Relaxed structures: Sr2ZrPbS6

In Sr2ZrPbS6 at 4.5 GPa, every Pb atom was replaced by V, Ge or Hf. Each began in the structure of Sr2ZrPbS6, and the atoms and the lattice relaxed at 4.5 GPa within its symmetry.

Sr2ZrVS6 (P-3m1), at 4.5 GPa, relaxed in PBEsol (VASP):
{"group": "P-3m1", "cell": {"a": 6.393, "c": 5.633}, "sites": [["S", "6i", 0.1773, 0.3547, 0.2703], ["Sr", "2d", "1/3", "2/3", 0.7323], ["V", "1b", 0, 0, 0.5], ["Zr", "1a", 0, 0, 0]]}
